Relaxed structures from a DFT study of Ag on Y's site in YF3 (Pnma)

They can include metastable forms and reference structures, such as a clean host or a free molecule. Learned potentials proposed many of the starting structures, and made any amorphous part.

A periodic cell (AgF72Y23, charge -3, net moment 1 μB), relaxed in HSE06:
96
Lattice="6.3732 -6.8609 4.3766 -6.3732 -6.8609 -4.3766 6.3732 0 -8.7532" pbc="T T T"
F 2.241 -6.504 -11.374
Y 2.364 -8.543 -10.667
F 0.986 -7.283 -9.267
F 3.045 -5.141 -9.086
Y 5.547 -8.544 -9.015
Y 5.547 -1.738 -9.015
F 3.208 -8.416 -8.425
Y 0.806 -5.141 -8.441
F 5.338 -6.408 -8.191
F 5.338 -3.873 -8.191
F 4.833 -10.306 -8.071
F -1.046 -6.462 -8.082
F 2.148 -10.713 -7.125
F 2.12 -6.413 -7.073
F 8.547 -6.423 -7.113
F 2.12 -3.868 -7.073
F 8.547 -3.858 -7.113
F 8.615 -10.638 -6.998
F 0.149 -8.608 -6.956
Y 4.111 -12.001 -6.909
F 6.516 -8.512 -6.909
Y 4.011 -5.141 -6.864
F 6.516 -1.77 -6.908
Y 2.355 -8.579 -6.323
Y 8.737 -8.599 -6.291
Y 2.354 -1.702 -6.323
F 6.218 -5.141 -6.159
F 4.223 -7.286 -6.05
F -0.127 -5.141 -6.127
F 4.223 -2.996 -6.05
F -2.129 -7.327 -5.996
F 5.994 -12.002 -5.854
F 4.144 -9.826 -5.842
F 4.144 -0.456 -5.842
F 1.072 -9.855 -4.934
F 7.36 -9.859 -4.89
F 1.069 -7.302 -4.944
F 7.418 -7.287 -4.901
F 1.069 -2.98 -4.944
F 7.418 -2.994 -4.902
F 3.043 -12.002 -4.785
F 3.048 -5.141 -4.788
F 9.328 -5.141 -4.844
Y -0.826 -8.586 -4.655
F -3.032 -5.141 -4.718
Y 5.521 -8.571 -4.636
Y 5.522 -1.71 -4.635
Y 0.877 -12.001 -4.153
Y 0.839 -5.141 -4.09
Y 7.219 -5.141 -4.11
F -1.097 -10.706 -3.972
F 9.581 -8.726 -4.049
F -3.007 -8.608 -3.988
F 3.337 -8.492 -3.94
F 5.317 -6.415 -3.868
F 5.317 -3.867 -3.867
F 3.337 -1.79 -3.94
F -0.975 -6.452 -3.834
F -0.975 -3.83 -3.834
F 5.327 -10.681 -3.706
F 11.207 -6.837 -3.694
F 2.145 -6.412 -2.752
F 2.145 -3.87 -2.752
F 2.198 -13.313 -2.742
F 2.198 -10.691 -2.742
F 0.199 -8.571 -2.661
F 8.522 -6.429 -2.749
F 0.199 -1.711 -2.661
F 6.522 -8.534 -2.58
Y -2.412 -5.141 -2.536
Y 4.023 -5.141 -2.47
Y 4.009 -12.001 -2.394
F -0.05 -12.002 -2.22
Y 2.349 -8.562 -1.899
F 6.243 -5.141 -1.856
Y 2.349 -1.719 -1.898
F -0.153 -5.14 -1.803
F -2.102 -9.81 -1.714
F -2.043 -7.286 -1.662
F 4.24 -7.281 -1.699
F -2.043 -2.996 -1.662
F 4.24 -3 -1.699
F 4.244 -9.815 -1.619
F 7.445 -7.288 -0.557
F 1.055 -7.194 -0.575
F 1.055 -3.088 -0.575
F 1.049 -9.63 -0.528
F 3.005 -5.141 -0.48
F 1.049 -0.652 -0.528
Y 5.547 -8.557 -0.279
Ag 0.569 -12.002 0.232
Y 0.867 -5.141 0.276
F 3.366 -8.535 0.389
F 5.276 -6.436 0.404
Y 4.131 -5.141 1.982
F 4.271 -7.332 2.663

A periodic cell (AgF72Y23, charge -4), relaxed in HSE06:
96
Lattice="6.3732 -6.8609 4.3766 -6.3732 -6.8609 -4.3766 6.3732 0 -8.7532" pbc="T T T"
F 2.253 -6.468 -11.353
Y 2.379 -8.523 -10.691
F 1.001 -7.281 -9.268
F 3.055 -5.119 -9.101
Y 5.571 -8.535 -9.017
Y 5.616 -1.586 -9.046
Ag 6.37 -12.396 -8.715
F 3.216 -8.417 -8.454
Y 0.796 -5.128 -8.499
F 5.33 -6.374 -8.22
F 5.35 -3.82 -8.186
F 4.917 -10.255 -7.962
F -0.976 -6.456 -8.012
F 2.135 -10.68 -7.164
F 2.116 -6.402 -7.112
F 8.572 -6.389 -7.11
F 2.077 -3.892 -7.078
F 8.59 -3.846 -7.099
Y 4.087 -12.069 -6.994
F 8.619 -10.662 -7.031
F 0.148 -8.629 -6.969
F 6.504 -8.411 -6.947
Y 4.001 -5.102 -6.914
F 6.517 -1.696 -6.919
Y 2.35 -8.567 -6.374
Y 8.693 -8.627 -6.353
F 6.205 -5.125 -6.181
F 4.203 -7.257 -6.066
F -0.121 -5.11 -6.099
F 4.199 -2.927 -6.096
F -2.102 -7.333 -5.954
F 5.928 -12.101 -5.877
F 4.088 -9.791 -5.812
F 3.979 -0.361 -5.535
F 7.174 -9.927 -5.06
F 1.094 -7.297 -4.971
F 1.141 -2.924 -4.963
F 1.099 -9.836 -4.938
F 7.398 -7.278 -4.904
F 7.404 -2.976 -4.941
F 3.044 -11.917 -4.783
F 3.064 -5.125 -4.814
F 9.317 -5.139 -4.802
F -2.986 -5.117 -4.709
Y -0.791 -8.595 -4.629
Y 5.483 -8.556 -4.644
Y 5.506 -1.677 -4.638
F 9.267 -9.022 -4.267
Y 0.935 -11.986 -4.209
Y 0.873 -5.132 -4.114
Y 7.188 -5.108 -4.145
F -1.1 -10.712 -3.977
F -2.908 -8.635 -3.923
F 3.372 -8.45 -3.872
F 5.309 -6.396 -3.871
F 5.312 -3.857 -3.897
F -0.931 -6.443 -3.824
F -0.9 -3.804 -3.831
F 3.46 -1.897 -3.807
F 5.316 -10.692 -3.699
F 10.577 -7.397 -3.372
F 2.24 -13.322 -2.764
F 2.164 -6.428 -2.764
F 2.145 -3.885 -2.755
F 2.287 -10.647 -2.741
F 8.404 -6.344 -2.724
F 0.237 -8.57 -2.638
F 6.541 -8.535 -2.63
F 0.237 -1.633 -2.607
Y -2.386 -5.113 -2.54
Y 4.021 -5.14 -2.469
Y 4.033 -11.998 -2.379
F 0.113 -11.782 -2.286
Y 8.776 -8.492 -2.154
F 6.219 -5.109 -1.855
Y 2.413 -1.757 -1.903
Y 2.387 -8.575 -1.843
F -0.131 -5.15 -1.79
F -2.027 -7.286 -1.675
F 4.293 -7.253 -1.652
F -1.974 -2.974 -1.713
F 4.269 -3.032 -1.659
F -2.067 -9.831 -1.648
F 4.31 -9.796 -1.596
F 7.468 -7.279 -0.594
F 1.078 -7.206 -0.552
F 1.07 -3.088 -0.581
F 1.042 -9.679 -0.498
F 2.978 -5.151 -0.531
F 1.301 -0.72 -0.428
Y 5.62 -8.547 -0.272
Y 0.889 -5.117 0.288
F 3.387 -8.534 0.366
F 5.342 -6.446 0.514
Y 4.258 -5.16 2.113
F 4.189 -7.365 2.7

A periodic cell (AgF72Y23, charge -3, net moment 1 μB), relaxed in HSE06:
96
Lattice="6.3732 -6.8609 4.3766 -6.3732 -6.8609 -4.3766 6.3732 0 -8.7532" pbc="T T T"
F 2.226 -6.498 -11.386
Y 2.363 -8.544 -10.667
F 0.979 -7.284 -9.275
F 3.04 -5.14 -9.093
Y 5.552 -8.541 -9.018
Y 5.553 -1.741 -9.019
Y 0.804 -5.14 -8.458
F 3.199 -8.418 -8.431
F 5.337 -6.407 -8.196
F 5.337 -3.874 -8.196
F -1.04 -6.458 -8.086
F 4.858 -10.282 -8.032
F 2.144 -10.713 -7.123
F 2.116 -6.412 -7.081
F 8.567 -6.415 -7.102
F 2.115 -3.869 -7.08
F 8.567 -3.866 -7.103
F 8.599 -10.644 -7.011
F 0.145 -8.611 -6.963
Y 4.107 -12 -6.925
F 6.526 -8.495 -6.913
Y 4.007 -5.14 -6.87
F 6.527 -1.784 -6.913
Y 2.347 -8.579 -6.329
Y 8.737 -8.598 -6.29
Y 2.347 -1.701 -6.331
F 6.217 -5.141 -6.162
F 4.22 -7.289 -6.059
F -0.13 -5.14 -6.125
F 4.22 -2.99 -6.061
F -2.125 -7.328 -5.997
F 5.998 -12.003 -5.879
F 4.124 -9.827 -5.821
F 4.121 -0.45 -5.816
F 1.068 -9.852 -4.933
F 7.35 -9.859 -4.9
F 1.065 -7.302 -4.949
F 7.414 -7.283 -4.9
F 1.066 -2.978 -4.949
F 7.414 -2.998 -4.9
F 3.044 -12 -4.789
F 3.045 -5.14 -4.792
F 9.337 -5.14 -4.811
Y -0.829 -8.586 -4.65
F -3.048 -5.14 -4.721
Y 5.516 -8.571 -4.637
Y 5.515 -1.71 -4.637
Y 0.884 -12.001 -4.163
F 9.568 -8.728 -4.058
Y 0.831 -5.141 -4.088
Y 7.214 -5.14 -4.109
F -1.097 -10.706 -3.957
F -3.008 -8.603 -3.984
F 3.343 -8.477 -3.929
F 5.312 -6.414 -3.872
F 5.312 -3.867 -3.873
F 3.344 -1.805 -3.926
F -0.982 -6.45 -3.834
F -0.981 -3.831 -3.835
F 5.331 -10.684 -3.711
F 11.221 -6.866 -3.651
F 2.14 -6.415 -2.757
F 2.139 -3.868 -2.756
F 2.207 -13.316 -2.749
F 2.208 -10.686 -2.748
F 0.199 -8.56 -2.656
F 8.518 -6.428 -2.747
F 0.199 -1.721 -2.656
F 6.519 -8.531 -2.586
Y -2.418 -5.14 -2.538
Y 4.015 -5.14 -2.472
Y 4.012 -12.001 -2.397
F -0.012 -11.996 -2.218
Y 2.353 -8.564 -1.895
F 6.237 -5.14 -1.858
Y 2.352 -1.718 -1.896
F -0.15 -5.141 -1.802
F -2.094 -9.808 -1.695
F -2.051 -7.282 -1.663
F 4.241 -7.275 -1.69
F -2.049 -2.999 -1.665
F 4.24 -3.005 -1.691
F 4.249 -9.813 -1.62
F 7.442 -7.289 -0.558
F 1.063 -7.198 -0.564
F 1.064 -3.084 -0.564
F 1.043 -9.645 -0.533
F 2.99 -5.141 -0.497
F 1.044 -0.637 -0.534
Y 5.544 -8.556 -0.273
Ag 0.544 -12.003 0.215
Y 0.877 -5.141 0.283
F 3.365 -8.538 0.393
F 5.279 -6.436 0.423
Y 4.163 -5.139 2.027
F 4.28 -7.333 2.682

A periodic cell (AgF72Y23, charge +2), relaxed in HSE06:
96
Lattice="6.3732 -6.8609 4.3766 -6.3732 -6.8609 -4.3766 6.3732 0 -8.7532" pbc="T T T"
F 2.157 -6.349 -11.636
Y 2.398 -8.701 -10.574
F 1.092 -7.242 -9.357
F 2.97 -5.148 -9.164
Y 5.635 -8.489 -9.042
Y 5.635 -1.803 -9.042
F 3.361 -8.621 -8.338
F -1.044 -6.416 -8.291
F 5.32 -6.382 -8.282
Y 0.875 -5.147 -8.307
F 5.32 -3.912 -8.282
F 5.708 -13.175 -8.202
F 5.711 -10.842 -8.204
Ag 7.177 -12.012 -7.827
F 8.529 -10.811 -7.259
F 2.069 -10.727 -7.051
F 2.184 -6.433 -7.07
F 2.184 -3.86 -7.072
F 0.154 -8.521 -7.009
F 8.569 -6.405 -7.018
F 8.57 -3.889 -7.016
F 6.576 -8.542 -6.949
F 6.576 -1.751 -6.949
Y 3.86 -12.008 -6.828
Y 4.076 -5.147 -6.77
Y 2.337 -8.579 -6.275
Y 2.338 -1.716 -6.275
F 4.296 -9.918 -6.16
Y 8.772 -8.453 -6.199
F -0.164 -5.147 -6.223
F 6.258 -5.147 -6.175
F 4.295 -0.376 -6.157
F 6.258 -12.01 -6.127
F 4.275 -7.323 -6.065
F 4.276 -2.972 -6.066
F -2.22 -7.175 -5.976
F 7.466 -9.913 -4.982
F 0.996 -9.828 -4.904
F 1.006 -7.274 -4.928
F 7.419 -7.274 -4.865
F 1.005 -3.021 -4.929
F 7.418 -3.021 -4.864
F 3.027 -12.006 -4.79
F 3.037 -5.146 -4.805
Y 5.553 -8.58 -4.678
Y -0.889 -8.543 -4.651
Y 5.553 -1.715 -4.677
F 9.521 -5.147 -4.62
Y 0.738 -12.009 -4.082
F 3.346 -8.647 -4.082
Y 0.85 -5.147 -4.138
Y 7.144 -5.147 -4.059
F 3.345 -1.65 -4.08
F 9.737 -8.533 -3.961
F -1.138 -10.686 -3.917
F 5.329 -10.74 -3.915
F 5.29 -6.433 -3.855
F 5.29 -3.862 -3.855
F -2.999 -8.571 -3.841
F -1.11 -6.376 -3.801
F -1.113 -3.919 -3.803
F 2.136 -13.29 -2.788
F 2.134 -10.728 -2.784
F 2.161 -6.433 -2.791
F 2.16 -3.861 -2.79
F 8.442 -6.429 -2.675
Y 3.993 -12.008 -2.627
F 6.528 -8.635 -2.633
F 0.086 -8.483 -2.587
F 0.086 -1.815 -2.588
Y 4.004 -5.147 -2.431
Y -2.091 -5.148 -2.191
F -0.193 -12.01 -2.038
Y 2.315 -8.573 -2.004
Y 2.315 -1.721 -2.001
F 0 -5.145 -1.787
F 6.189 -5.147 -1.815
F 4.199 -7.38 -1.695
F 4.2 -2.914 -1.694
F 4.153 -9.978 -1.602
F -2.224 -7.283 -1.624
F -2.225 -3.012 -1.624
F -2.044 -9.905 -1.51
F 1.805 -12.007 -0.63
F 1.096 -9.616 -0.552
F 1.093 -0.675 -0.555
F 7.369 -7.328 -0.529
F 1.105 -7.183 -0.549
F 1.107 -3.109 -0.546
F 3.045 -5.147 -0.391
Y 5.485 -8.612 -0.275
Y 0.916 -5.146 0.335
F 3.375 -8.585 0.536
F 5.234 -6.469 0.458
Y 4.098 -5.148 1.924
F 4.329 -7.251 2.864

A periodic cell (AgF72Y23, charge +3, net moment 1 μB), relaxed in DD-RSH-CAM:
96
Lattice="6.3732 -6.8609 4.3766 -6.3732 -6.8609 -4.3766 6.3732 0 -8.7532" pbc="T T T"
F 1.999 -5.843 -11.73
Y 2.311 -8.662 -10.671
F 1.076 -7.222 -9.407
F 2.915 -5.127 -9.294
Y 5.427 -8.559 -8.979
Y 5.525 -1.788 -9.037
F 3.26 -8.538 -8.386
F 5.581 -13.057 -8.278
F 4.997 -10.565 -8.304
F -0.96 -6.388 -8.259
F 5.313 -6.396 -8.263
F 5.314 -3.9 -8.291
Y 0.969 -5.13 -8.229
F 2.076 -10.696 -7.144
F 8.562 -6.392 -7.115
F 8.514 -3.885 -7.125
F 6.579 -1.661 -7.083
Y 3.874 -11.95 -7.038
F 6.598 -8.619 -6.991
F 0.225 -8.523 -7.03
F 2.263 -6.402 -7.043
F 2.283 -3.855 -7.043
F 6.623 -11.13 -6.657
Y 4.139 -5.136 -6.698
Y 2.359 -8.572 -6.279
Y 2.377 -1.678 -6.286
Y 8.724 -8.401 -6.223
F -0.096 -5.148 -6.181
F 6.283 -5.143 -6.21
F -2.112 -7.303 -6.058
F 4.27 -0.346 -6.124
F 6.112 -12.152 -5.967
F 4.204 -9.895 -5.996
F 4.306 -7.337 -6.041
F 4.32 -2.932 -6.048
F 7.354 -2.987 -4.972
F 1.031 -9.83 -4.927
F 7.538 -9.826 -4.901
F -5.243 -7.299 -4.921
F 1.034 -7.31 -4.885
F 7.369 -7.247 -4.927
F -3.284 -5.147 -4.936
F 1.046 -2.987 -4.901
F 3.068 -11.996 -4.82
F 9.348 -5.177 -4.804
F 3.061 -5.161 -4.745
Y -0.849 -8.574 -4.582
Y 5.554 -8.581 -4.615
Y 5.559 -1.668 -4.644
Y 0.898 -12.003 -4.221
Y 0.891 -5.151 -4.126
Y 7.14 -5.12 -4.108
F 3.376 -8.557 -3.96
F -3.061 -8.492 -3.962
F 9.756 -8.498 -3.99
F 3.368 -1.675 -4.035
F 5.442 -10.73 -3.866
F -0.97 -10.753 -3.783
F -1.007 -6.437 -3.772
F 5.305 -6.413 -3.838
F -1.014 -3.901 -3.78
F 5.298 -3.853 -3.841
F 2.168 -13.279 -2.748
F 2.163 -10.708 -2.727
F 2.163 -6.431 -2.693
F 8.459 -6.397 -2.741
F 2.191 -3.873 -2.74
Y 4.062 -11.995 -2.624
F 6.588 -8.586 -2.611
F 0.135 -1.72 -2.517
F 0.176 -8.701 -2.415
Y 4.047 -5.156 -2.43
Y -2.159 -5.17 -2.319
Y 2.412 -8.554 -1.953
Y 2.414 -1.764 -2.006
F 0.084 -11.993 -1.766
F -0.058 -5.176 -1.767
F 6.219 -5.138 -1.813
F 4.267 -9.865 -1.658
F -2.175 -9.824 -1.735
F -2.289 -7.273 -1.679
F -2.334 -3.025 -1.699
F 4.251 -7.306 -1.586
F 4.253 -2.99 -1.601
F 1.062 -2.979 -0.558
F 1.055 -7.448 -0.478
F 7.414 -7.312 -0.541
F 3.069 -5.147 -0.368
Ag 1.093 -12.313 -0.222
Y 5.541 -8.59 -0.227
F 1.176 -10.478 0.002
Y 0.879 -5.164 0.263
F 3.3 -8.665 0.444
F 5.397 -6.397 0.612
Y 4.02 -5.11 1.878
F 4.284 -7.248 2.772

A periodic cell (AgF72Y23, charge +2, net moment 2 μB), relaxed in DD-RSH-CAM:
96
Lattice="6.3732 -6.8609 4.3766 -6.3732 -6.8609 -4.3766 6.3732 0 -8.7532" pbc="T T T"
F 2.3 -6.468 -11.427
Y 2.313 -8.534 -10.693
F 0.984 -7.305 -9.309
F 3.039 -5.189 -9.106
Y 5.628 -1.911 -9.116
Y 5.41 -8.527 -8.887
Y 0.791 -5.164 -8.523
F 3.265 -8.552 -8.38
F 5.797 -10.786 -8.245
F -1.096 -6.444 -8.201
F 5.421 -6.428 -8.215
F 5.345 -3.913 -8.209
F 8.427 -10.832 -7.29
F 2.081 -10.701 -7.065
F 2.081 -6.414 -7.107
F 2.103 -3.87 -7.14
F 0.103 -8.567 -6.964
F 8.588 -6.404 -7.031
F 8.568 -3.871 -7.025
F 6.494 -1.725 -7.018
F 6.571 -8.489 -6.928
Y 3.982 -5.14 -6.828
Y 3.935 -11.96 -6.729
Y 2.275 -8.538 -6.357
F 4.289 -9.814 -6.255
Y 2.296 -1.729 -6.335
Y 8.786 -8.503 -6.169
F -0.226 -5.147 -6.19
F 6.234 -5.139 -6.17
F 5.997 -12.102 -6.059
F 4.221 -7.289 -6.122
F 4.19 -2.995 -6.057
F 4.183 -0.421 -6.072
F -2.213 -7.288 -5.991
F 7.428 -9.89 -5.015
F 0.965 -3 -4.962
F 1.031 -9.83 -4.9
F 1.04 -7.319 -4.882
F 7.443 -7.253 -4.881
F -3.57 -5.241 -4.919
F 7.377 -2.987 -4.921
F 3.033 -11.926 -4.751
F 2.99 -5.15 -4.829
Y 5.585 -8.557 -4.743
Y 5.487 -1.719 -4.667
Y -0.875 -8.576 -4.638
F 9.55 -5.112 -4.627
Y 0.84 -12.033 -4.207
F 3.38 -8.629 -4.21
Y 0.812 -5.122 -4.174
Y 7.176 -5.113 -4.092
F 9.701 -8.581 -4.006
F 3.313 -1.714 -4.024
F 5.293 -10.696 -3.874
F -2.951 -8.644 -3.866
F 5.3 -6.42 -3.858
F 11.653 -6.537 -3.837
F -1.046 -6.434 -3.814
F -1.109 -3.936 -3.827
F 5.295 -3.867 -3.838
F -0.972 -10.763 -3.715
F 2.133 -13.301 -2.836
F 2.134 -6.393 -2.789
F 2.138 -3.866 -2.79
F 2.056 -10.731 -2.722
F 6.519 -8.59 -2.691
F 8.465 -6.374 -2.677
F 0.157 -8.594 -2.585
F 0.097 -1.849 -2.59
Y 4.006 -12.024 -2.532
Y 3.991 -5.119 -2.457
Y 2.36 -8.543 -2.334
Y -2.288 -5.242 -2.342
Y 2.326 -1.716 -1.989
F 6.162 -5.136 -1.796
F 4.145 -7.324 -1.651
F -0.123 -5.21 -1.689
F 4.089 -9.847 -1.637
F -2.073 -7.351 -1.58
F -2.236 -3.084 -1.601
F 4.192 -3.003 -1.611
F 0.092 -12.049 -1.528
F -2.089 -9.901 -1.497
F 1.158 -7.369 -0.602
F 7.333 -7.327 -0.585
F 1.025 -0.653 -0.574
F 1.117 -3.114 -0.542
F 1.305 -9.178 -0.39
F 3.029 -5.167 -0.361
Y 5.472 -8.602 -0.262
Ag 1.086 -11.564 0.01
Y 0.877 -5.092 0.391
F 3.547 -8.501 0.729
F 5.389 -6.396 0.676
Y 4.048 -5.113 1.97
F 4.366 -7.171 2.972

A periodic cell (AgF72Y23, charge +1, net moment 1 μB), relaxed in DD-RSH-CAM:
96
Lattice="6.3732 -6.8609 4.3766 -6.3732 -6.8609 -4.3766 6.3732 0 -8.7532" pbc="T T T"
F 2.306 -6.483 -11.452
Y 2.337 -8.554 -10.684
F 1.035 -7.307 -9.276
F 3.017 -5.167 -9.124
Y 5.508 -8.458 -8.984
Y 5.558 -1.667 -8.975
Y 0.821 -5.162 -8.469
F 3.364 -8.549 -8.351
F 5.69 -10.871 -8.198
F -1.059 -6.459 -8.164
F 5.353 -6.379 -8.22
F 5.318 -3.857 -8.238
F 8.276 -10.937 -7.242
F 2.166 -10.748 -7.093
F 2.146 -6.421 -7.086
F 8.528 -6.379 -7.1
F 2.125 -3.865 -7.112
F 8.552 -3.854 -7.088
F 0.143 -8.57 -6.959
F 6.581 -8.552 -7.017
F 6.523 -1.751 -6.925
Y 4.066 -12.093 -6.836
Y 4.022 -5.119 -6.81
Y 2.342 -8.577 -6.339
Y 2.302 -1.732 -6.317
Y 8.742 -8.474 -6.236
F -0.211 -5.149 -6.162
F 6.224 -5.114 -6.174
F 4.289 -9.848 -6.146
F 4.247 -7.296 -6.061
F -2.217 -7.256 -5.97
F 4.2 -2.991 -6.032
F 4.167 -0.471 -5.983
F 6.053 -12.047 -5.944
F 7.431 -9.857 -4.994
F 1.042 -9.84 -4.952
F 1.036 -7.3 -4.902
F 7.397 -7.262 -4.933
F -3.677 -5.207 -4.899
F 0.961 -3 -4.927
F 7.431 -2.986 -4.894
F 3.09 -11.985 -4.781
F 3.008 -5.123 -4.791
F 9.436 -5.137 -4.774
Y 5.554 -8.578 -4.689
Y -0.844 -8.567 -4.643
Y 5.521 -1.721 -4.646
Y 0.894 -12.012 -4.253
F 3.363 -8.585 -4.064
Y 0.811 -5.131 -4.141
Y 7.219 -5.121 -4.114
F 9.68 -8.548 -3.997
F 3.334 -1.742 -3.954
F -2.946 -8.642 -3.895
F 5.324 -10.693 -3.813
F 11.645 -6.493 -3.79
F -1.062 -6.423 -3.813
F 5.318 -6.408 -3.845
F -1.129 -3.917 -3.823
F 5.33 -3.859 -3.846
F -0.934 -10.757 -3.719
F 2.13 -13.282 -2.828
F 2.113 -10.711 -2.775
F 2.168 -6.394 -2.769
F 6.528 -8.587 -2.663
F 8.497 -6.418 -2.719
F 2.131 -3.869 -2.741
Y 4.008 -12.011 -2.565
F 0.19 -8.58 -2.58
F 0.107 -1.772 -2.586
Y 4.02 -5.102 -2.481
Y -2.303 -5.206 -2.33
Y 2.388 -8.494 -2.099
Y 2.316 -1.707 -1.933
F -0.134 -5.167 -1.773
F 6.198 -5.124 -1.817
F -2.313 -3.043 -1.662
F 4.142 -9.858 -1.625
F -2.077 -7.318 -1.608
F 4.22 -7.283 -1.618
F 4.225 -2.989 -1.618
F 0.064 -12.055 -1.526
F -2.074 -9.893 -1.524
F 1.066 -7.326 -0.568
F 7.354 -7.325 -0.586
F 1.146 -9.752 -0.543
F 1.052 -3.025 -0.533
F 1.059 -0.545 -0.543
F 3.065 -5.134 -0.38
Y 5.479 -8.592 -0.213
Ag 0.97 -11.645 0.045
Y 0.855 -5.103 0.271
F 3.338 -8.585 0.488
F 5.415 -6.377 0.648
Y 4.005 -5.116 1.915
F 4.243 -7.265 2.73

A periodic cell (AgF72Y23, net moment 2 μB), relaxed in DD-RSH-CAM:
96
Lattice="6.3732 -6.8609 4.3766 -6.3732 -6.8609 -4.3766 6.3732 0 -8.7532" pbc="T T T"
F 2.257 -6.487 -11.437
Y 2.333 -8.559 -10.691
F 1.043 -7.319 -9.266
F 3.032 -5.155 -9.128
Y 5.517 -8.552 -9.002
Y 5.523 -1.655 -8.984
Y 0.837 -5.16 -8.481
F 5.522 -10.845 -8.254
F 3.377 -8.582 -8.326
F -1.033 -6.452 -8.153
F 5.353 -6.414 -8.197
F 5.332 -3.864 -8.206
F 8.449 -10.836 -7.2
F 2.174 -10.741 -7.108
F 2.157 -6.428 -7.093
F 8.509 -6.413 -7.134
F 2.138 -3.873 -7.102
F 8.528 -3.868 -7.122
F 0.159 -8.584 -6.954
F 6.543 -8.581 -7.002
F 6.513 -1.732 -6.933
Y 4.09 -12.047 -6.843
Y 4.029 -5.134 -6.815
Y 2.351 -8.583 -6.312
Y 8.712 -8.574 -6.312
Y 2.331 -1.722 -6.31
F 6.214 -5.134 -6.153
F 4.263 -9.84 -6.068
F -0.186 -5.143 -6.134
F 6.07 -12.04 -5.952
F -2.168 -7.278 -5.991
F 4.234 -7.294 -6.018
F 4.206 -2.998 -6.004
F 4.184 -0.464 -5.965
F 7.421 -9.862 -4.956
F 1.045 -9.85 -4.934
F 1.034 -7.299 -4.908
F 7.41 -7.3 -4.946
F -5.355 -7.234 -4.891
F -3.454 -5.173 -4.873
F 1.003 -2.99 -4.917
F 7.421 -2.994 -4.91
F 3.064 -11.992 -4.774
F 3.017 -5.131 -4.771
F 9.39 -5.135 -4.816
Y 5.548 -8.577 -4.656
Y -0.839 -8.573 -4.643
Y 5.527 -1.721 -4.631
Y 0.87 -12.006 -4.172
Y 0.819 -5.132 -4.107
Y 7.229 -5.14 -4.115
F -3.005 -8.602 -3.959
F 3.359 -8.577 -4.001
F 9.698 -8.586 -3.967
F 3.345 -1.733 -3.925
F -1.005 -10.742 -3.793
F 5.345 -10.7 -3.796
F 11.574 -6.503 -3.808
F -1.054 -6.423 -3.814
F 5.342 -6.415 -3.83
F -1.082 -3.88 -3.823
F 5.343 -3.866 -3.828
F 2.151 -13.28 -2.78
F 2.144 -10.713 -2.757
F 2.158 -6.408 -2.744
F 8.525 -6.422 -2.74
F 2.131 -3.861 -2.717
F 0.181 -8.593 -2.597
F 6.535 -8.574 -2.616
F 0.148 -1.705 -2.585
Y 4.029 -12.003 -2.518
Y 4.024 -5.114 -2.465
Y -2.37 -5.179 -2.407
Y 2.376 -8.531 -1.996
Y 2.329 -1.677 -1.895
F -0.058 -12.012 -1.751
F -0.158 -5.144 -1.778
F 6.208 -5.134 -1.788
F -2.136 -9.872 -1.606
F 4.2 -9.844 -1.637
F -2.097 -7.326 -1.609
F 4.23 -7.284 -1.635
F -2.223 -3.005 -1.648
F 4.223 -2.985 -1.628
F 1.102 -9.827 -0.564
F 1.035 -7.318 -0.567
F 7.393 -7.304 -0.565
F 1.03 -2.95 -0.525
F 3.031 -5.14 -0.41
Y 5.517 -8.578 -0.241
Ag 0.973 -11.754 -0.031
Y 0.835 -5.12 0.252
F 3.334 -8.577 0.409
F 5.36 -6.403 0.579
Y 3.999 -5.143 1.914
F 4.198 -7.297 2.707
